Relaxed structures: In2NP

One point defect at a time was put into In2NP: P vacancy (site 1 of 2); H interstitial. The perfect cell has 32 atoms. Its lattice was held, and the atoms relaxed.

A neutral P vacancy (site 1 of 2) in In2NP (P3m1), 32-atom cell, relaxed in r2SCAN:
{"group": "P3m1", "cell": {"a": 7.704, "c": 12.648}, "sites": [["In", "1a", 0, 0, 0.5029], ["In", "1a", 0, 0, 0.9975], ["In", "1c", "2/3", "1/3", 0.2024], ["In", "1c", "2/3", "1/3", 0.82], ["In", "3d", 0.0119, 0.5059, 0.9997], ["In", "3d", 0.1653, 0.3307, 0.7792], ["In", "3d", 0.1656, 0.3313, 0.2163], ["In", "3d", 0.5224, 0.0448, 0.498], ["N", "1a", 0, 0, 0.8265], ["N", "1c", "2/3", "1/3", 0.0261], ["N", "3d", 0.0021, 0.501, 0.827], ["N", "3d", 0.1664, 0.3328, 0.0427], ["P", "1a", 0, 0, 0.3011], ["P", "3d", 0.1717, 0.3434, 0.5754], ["P", "3d", 0.5029, 0.0057, 0.2954]]}

A neutral P vacancy (site 1 of 2) in In2NP (P3m1), 32-atom cell, relaxed in PBEsol:
{"group": "P3m1", "cell": {"a": 7.656, "c": 12.644}, "sites": [["In", "1a", 0, 0, 0.5044], ["In", "1a", 0, 0, 0.9973], ["In", "1c", "2/3", "1/3", 0.2019], ["In", "1c", "2/3", "1/3", 0.8179], ["In", "3d", 0.0112, 0.5056, 0.9996], ["In", "3d", 0.1652, 0.3304, 0.2159], ["In", "3d", 0.1654, 0.3309, 0.7789], ["In", "3d", 0.5237, 0.0474, 0.4977], ["N", "1a", 0, 0, 0.8263], ["N", "1c", "2/3", "1/3", 0.0265], ["N", "3d", 0.0023, 0.5011, 0.8269], ["N", "3d", 0.1662, 0.3324, 0.043], ["P", "1a", 0, 0, 0.303], ["P", "3d", 0.1727, 0.3454, 0.5756], ["P", "3d", 0.5029, 0.0058, 0.2962]]}

A neutral H interstitial in In2NP (P3m1), 32-atom cell, relaxed in r2SCAN:
33
Lattice="3.8519 -6.6717 0 -7.7038 0 0 0 0 -12.6476" pbc="T T T"
N -1.931 -5.584 -10.51
N 1.902 -5.546 -10.502
N 0.019 -2.207 -10.51
N -4.161 -2.045 -10.514
In 3.815 -6.65 -9.924
In -0.024 -6.589 -9.934
In 1.842 -3.356 -9.933
H -3.466 -2.447 -9.876
In -1.436 -3.619 -9.79
P 3.843 -6.667 -7.364
P -0.012 -6.627 -7.372
P -1.985 -3.301 -7.354
P 1.884 -3.348 -7.372
In 1.926 -5.561 -6.287
In -1.95 -5.542 -6.296
In -3.938 -2.173 -6.319
In -0.025 -2.214 -6.296
P -1.933 -5.551 -3.774
P 1.916 -5.555 -3.768
P -3.866 -2.218 -3.799
P -0.011 -2.22 -3.773
In 3.844 -6.666 -2.712
In -1.944 -3.325 -2.717
In 1.92 -3.329 -2.714
In -3.861 -0.001 -2.714
N 3.844 -6.667 -0.528
N -5.778 -3.326 -0.533
N -1.944 -3.325 -0.531
N -3.861 -0.005 -0.533
In -1.94 -5.555 -0.037
In 1.917 -5.555 -0.024
In -3.854 -2.223 -0.036
In -0.011 -2.214 -0.037

A neutral H interstitial in In2NP (P3m1), 32-atom cell, relaxed in PBEsol:
33
Lattice="3.828 -6.6304 0 -7.6561 0 0 0 0 -12.6438" pbc="T T T"
N -1.921 -5.554 -10.51
N 1.892 -5.513 -10.501
N 0.021 -2.19 -10.51
N -4.128 -2.037 -10.508
In -0.022 -6.551 -9.925
In 3.792 -6.609 -9.916
In 1.834 -3.336 -9.926
H -3.42 -2.446 -9.869
In -1.413 -3.604 -9.773
P -0.012 -6.572 -7.374
P 3.826 -6.629 -7.366
P -2.002 -3.264 -7.36
P 1.855 -3.335 -7.375
In -1.939 -5.492 -6.291
In 1.923 -5.531 -6.275
In -0.042 -2.204 -6.291
In -3.946 -2.144 -6.311
P -1.921 -5.517 -3.78
P 1.904 -5.519 -3.771
P -3.839 -2.203 -3.804
P -0.01 -2.209 -3.78
In 3.82 -6.626 -2.71
In -5.744 -3.306 -2.71
In -1.93 -3.306 -2.714
In -3.837 -0.001 -2.71
N 3.822 -6.627 -0.531
N -5.74 -3.306 -0.535
N -1.929 -3.306 -0.534
N -3.835 -0.006 -0.535
In -1.926 -5.521 -0.039
In 1.907 -5.521 -0.027
In -3.827 -2.21 -0.033
In -0.01 -2.202 -0.039
